Relaxed structures: AlB2P3

A uniaxial stress strained AlB2P3 along [0001]. Positive strain is tensile. Indices refer to the conventional cell of the ordered crystal (P3m1). On the cubic axes of the simpler crystal in which B and Al aren't told apart, [0001] is of the type <111>. The atoms and the rest of the lattice relaxed, so that the only stress is the imposed one.

AlB2P3 (P3m1), -1% uniaxial strain along [0001], relaxed in PBE (VASP):
{"group": "P3m1", "cell": {"a": 3.42, "c": 8.559}, "sites": [["Al", "1a", 0, 0, 0.996], ["B", "1b", "1/3", "2/3", 0.3481], ["B", "1c", "2/3", "1/3", 0.6481], ["P", "1a", 0, 0, 0.7198], ["P", "1b", "1/3", "2/3", 0.1188], ["P", "1c", "2/3", "1/3", 0.4192]]}

AlB2P3 (P3m1), -0.5% uniaxial strain along [0001], relaxed in PBE (VASP):
{"group": "P3m1", "cell": {"a": 3.417, "c": 8.602}, "sites": [["Al", "1a", 0, 0, 0.996], ["B", "1b", "1/3", "2/3", 0.348], ["B", "1c", "2/3", "1/3", 0.6478], ["P", "1a", 0, 0, 0.7199], ["P", "1b", "1/3", "2/3", 0.1191], ["P", "1c", "2/3", "1/3", 0.4193]]}

AlB2P3 (P3m1), +0.5% uniaxial strain along [0001], relaxed in PBE (VASP):
{"group": "P3m1", "cell": {"a": 3.412, "c": 8.688}, "sites": [["Al", "1a", 0, 0, 0.996], ["B", "1b", "1/3", "2/3", 0.3477], ["B", "1c", "2/3", "1/3", 0.6471], ["P", "1a", 0, 0, 0.7199], ["P", "1b", "1/3", "2/3", 0.1198], ["P", "1c", "2/3", "1/3", 0.4195]]}

AlB2P3 (P3m1), +1% uniaxial strain along [0001], relaxed in PBE (VASP):
{"group": "P3m1", "cell": {"a": 3.409, "c": 8.731}, "sites": [["Al", "1a", 0, 0, 0.996], ["B", "1b", "1/3", "2/3", 0.3476], ["B", "1c", "2/3", "1/3", 0.6468], ["P", "1a", 0, 0, 0.7199], ["P", "1b", "1/3", "2/3", 0.1201], ["P", "1c", "2/3", "1/3", 0.4196]]}

AlB2P3 (P3m1), +1% uniaxial strain along [0001], other dimensions held, relaxed in PBE (VASP):
{"group": "P3m1", "cell": {"a": 3.414, "c": 8.731}, "sites": [["Al", "1a", 0, 0, 0.9962], ["B", "1b", "1/3", "2/3", 0.3476], ["B", "1c", "2/3", "1/3", 0.6468], ["P", "1a", 0, 0, 0.7199], ["P", "1b", "1/3", "2/3", 0.12], ["P", "1c", "2/3", "1/3", 0.4195]]}
